Relaxed structures: GeSn3Si2N8

In GeSn3Si2N8, a fraction x of the Sn atoms was replaced by Hf. Every composition used one cell of 14 atoms with 3 of these sites, and the atoms and the lattice relaxed.

GeHfSn2Si2N8 (Pm), relaxed in PBEsol (GPAW):
{"group": "Pm", "cell": {"a": 8.269, "b": 3.173, "c": 8.294, "beta": 117.76}, "sites": [["Ge", "1a", 0.7858, 0, 0.6037], ["Hf", "1a", 0.4261, 0, 0.1492], ["N", "1a", 0.0414, 0, 0.7005], ["N", "1a", 0.3091, 0, 0.3159], ["N", "1a", 0.6498, 0, 0.0149], ["N", "1a", 0.6951, 0, 0.3547], ["N", "1b", 0.3124, 0.5, 0.9899], ["N", "1b", 0.3171, 0.5, 0.6691], ["N", "1b", 0.7173, 0.5, 0.6813], ["N", "1b", 0.9422, 0.5, 0.2776], ["Si", "1a", 0.8273, 0, 0.2446], ["Si", "1b", 0.1653, 0.5, 0.7596], ["Sn", "1b", 0.2229, 0.5, 0.397], ["Sn", "1b", 0.5883, 0.5, 0.8419]]}

GeHf2SnSi2N8 (Pm), relaxed in PBEsol (GPAW) (doubtful):
{"group": "Pm", "cell": {"a": 8.208, "b": 3.178, "c": 8.251, "beta": 116.48}, "sites": [["Ge", "1a", 0.6139, 0, 0.7856], ["Hf", "1a", 0.1455, 0, 0.437], ["Hf", "1b", 0.851, 0.5, 0.5735], ["N", "1a", 0.0238, 0, 0.6575], ["N", "1a", 0.2913, 0, 0.2943], ["N", "1a", 0.3628, 0, 0.6946], ["N", "1a", 0.712, 0, 0.0422], ["N", "1b", 0.283, 0.5, 0.9418], ["N", "1b", 0.6549, 0.5, 0.3099], ["N", "1b", 0.6935, 0.5, 0.7154], ["N", "1b", 0.9779, 0.5, 0.3378], ["Si", "1a", 0.2516, 0, 0.8289], ["Si", "1b", 0.7549, 0.5, 0.1639], ["Sn", "1b", 0.3841, 0.5, 0.2176]]}

GeHf3Si2N8 (Pm), relaxed in PBEsol (GPAW) (doubtful):
{"group": "Pm", "cell": {"a": 8.198, "b": 3.187, "c": 8.262, "beta": 116.43}, "sites": [["Ge", "1a", 0.7813, 0, 0.6089], ["Hf", "1a", 0.4379, 0, 0.1466], ["Hf", "1b", 0.2233, 0.5, 0.3873], ["Hf", "1b", 0.5701, 0.5, 0.8484], ["N", "1a", 0.0396, 0, 0.717], ["N", "1a", 0.3114, 0, 0.3076], ["N", "1a", 0.6561, 0, 0.0198], ["N", "1a", 0.6982, 0, 0.3602], ["N", "1b", 0.305, 0.5, 0.6563], ["N", "1b", 0.3347, 0.5, 0.9816], ["N", "1b", 0.7067, 0.5, 0.685], ["N", "1b", 0.9438, 0.5, 0.2758], ["Si", "1a", 0.8299, 0, 0.2458], ["Si", "1b", 0.1619, 0.5, 0.7595]]}
